Relaxed structures: TaC

In TaC, every C atom was replaced by O or Ge. Each began in the structure of TaC, and the atoms and the lattice relaxed within its symmetry.

TaO (Fm-3m), unstable to distortion according to a learned potential, relaxed in r2SCAN (our DFT code):
{"group": "Fm-3m", "cell": {"a": 4.463}, "sites": [["O", "4b", 0, 0, 0.5], ["Ta", "4a", 0, 0, 0]]}

TaO (Fm-3m), unstable to distortion according to a learned potential, relaxed in LDA (GPAW):
{"group": "Fm-3m", "cell": {"a": 4.397}, "sites": [["O", "4b", 0, 0, 0.5], ["Ta", "4a", 0, 0, 0]]}

TaO (Fm-3m), unstable to distortion according to a learned potential, relaxed in r2SCAN-L (VASP):
{"group": "Fm-3m", "cell": {"a": 4.489}, "sites": [["O", "4b", 0, 0, 0.5], ["Ta", "4a", 0, 0, 0]]}

TaO (Fm-3m), unstable to distortion according to a learned potential, relaxed in MS2 (VASP):
{"group": "Fm-3m", "cell": {"a": 4.456}, "sites": [["O", "4b", 0, 0, 0.5], ["Ta", "4a", 0, 0, 0]]}

TaO (Fm-3m), unstable to distortion according to a learned potential, relaxed in HSE06 (our DFT code):
{"group": "Fm-3m", "cell": {"a": 4.445}, "sites": [["O", "4b", 0, 0, 0.5], ["Ta", "4a", 0, 0, 0]]}

TaGe (Fm-3m), unstable to distortion according to a learned potential, relaxed in LDA (GPAW):
{"group": "Fm-3m", "cell": {"a": 5.161}, "sites": [["Ge", "4b", 0, 0, 0.5], ["Ta", "4a", 0, 0, 0]]}

TaGe (Fm-3m), unstable to distortion according to a learned potential, relaxed in r2SCAN-L (VASP):
{"group": "Fm-3m", "cell": {"a": 5.248}, "sites": [["Ge", "4b", 0, 0, 0.5], ["Ta", "4a", 0, 0, 0]]}

TaGe (Fm-3m), unstable to distortion according to a learned potential, relaxed in MS2 (VASP):
{"group": "Fm-3m", "cell": {"a": 5.185}, "sites": [["Ge", "4b", 0, 0, 0.5], ["Ta", "4a", 0, 0, 0]]}

TaO (Fm-3m), held on the lattice of TaC, relaxed in r2SCAN (our DFT code):
{"group": "Fm-3m", "cell": {"a": 4.462}, "sites": [["O", "4b", 0, 0, 0.5], ["Ta", "4a", 0, 0, 0]]}

TaO (Fm-3m), held on the lattice of TaC, relaxed in PBEsol (VASP):
{"group": "Fm-3m", "cell": {"a": 4.444}, "sites": [["O", "4b", 0, 0, 0.5], ["Ta", "4a", 0, 0, 0]]}

TaO (Fm-3m), held on the lattice of TaC, relaxed in LDA (GPAW):
{"group": "Fm-3m", "cell": {"a": 4.411}, "sites": [["O", "4b", 0, 0, 0.5], ["Ta", "4a", 0, 0, 0]]}

TaO (Fm-3m), held on the lattice of TaC, relaxed in r2SCAN-L (VASP):
{"group": "Fm-3m", "cell": {"a": 4.475}, "sites": [["O", "4b", 0, 0, 0.5], ["Ta", "4a", 0, 0, 0]]}

TaO (Fm-3m), held on the lattice of TaC, relaxed in MS2 (VASP):
{"group": "Fm-3m", "cell": {"a": 4.448}, "sites": [["O", "4b", 0, 0, 0.5], ["Ta", "4a", 0, 0, 0]]}

TaO (Fm-3m), held on the lattice of TaC, relaxed in HSE06 (our DFT code):
{"group": "Fm-3m", "cell": {"a": 4.449}, "sites": [["O", "4b", 0, 0, 0.5], ["Ta", "4a", 0, 0, 0]]}
